Monoclinic IrRuRh2CoAl5 from first principles

IrRuRh2CoAl5 was built from Ru2Rh2CoAl5 (C2/m; itself made from RuAl by substitution) by replacing 50% of the Ru by Ir in an ordered pattern.

Method
Our DFT code relaxed the cell in r2SCAN, with our DFT code's soft PAW datasets, plane waves to 500 eV, Gaussian smearing of 0.1 eV. A copy was also relaxed with the hybrid HSE06 (our DFT code) and the machine-learned potential PET-OMat-S.

Computing times, on virtual CPUs of a shared AMD EPYC server
Method | k-points | One run
r2SCAN (our DFT code) | 8×8×7 | 2.8 min on 1 CPU
SCAN+rVV10 (VASP) | 8×8×7 | not given
r2SCAN+rVV10 (our DFT code) | 8×8×7 | 88 s on 1 CPU
HSE06 (our DFT code) | 8×8×7 | 1.7 min on 8 CPUs
HISS (our DFT code) | 8×8×7 | 1.7 min on 8 CPUs
PET-OMat-S | n/a | under 1 s on 1 CPU
One run is the wall time to compute the 10-atom cell from scratch, at fixed geometry with those k-points, plus any analysis of its bands, orbitals and charges, which differs between methods.

The properties listed below are for a state with no moment on Co. HSE06 tends to make a metal's bands too wide and its moments too large, so a GGA is often nearer to measurement. The density of states is a broadened average over interpolated bands, and can be 20% or more from the value at the Fermi level itself.

Structure
The crystal is monoclinic (Cm). Its primitive cell in fractional coordinates:
a, b, c = 6.596, 6.596, 5.118 Å; α, β, γ = 104.89°, 104.89°, 36.93°
Al 0.8012 0.8012 0.7051
Al 0.1967 0.1967 0.2957
Al 0.5985 0.5985 0.9011
Al 0.0017 0.0017 0.5032
Al 0.4017 0.4017 0.0947
Co 0.9992 0.9992 0.9999
Ir 0.8026 0.8026 0.203
Ru 0.1988 0.1988 0.8004
Rh 0.4014 0.4014 0.6023
Rh 0.5983 0.5983 0.3946

Stability
At 0 K, PBEsol in our DFT code finds no imaginary vibration at the zone centre. Its r2SCAN energy of mixing from Ru2Rh2CoAl5 and Ir2Rh2CoAl5 in the C2/m structure is −24 meV/atom.

Properties
Method | Formation energy (eV/atom) | Volume per atom (Å³) | Bulk modulus (GPa) | Density of states within 0.4 eV of E_F (states/eV per atom)
r2SCAN | −0.964 | 12.88 | 220 | 0.18
HSE06 | −1.090 | 12.76 | n/a | 0.12
PET-OMat-S | −0.902 | 13.17 | 197 | n/a

It has no band gap in r2SCAN. It has none in HSE06 or HISS either.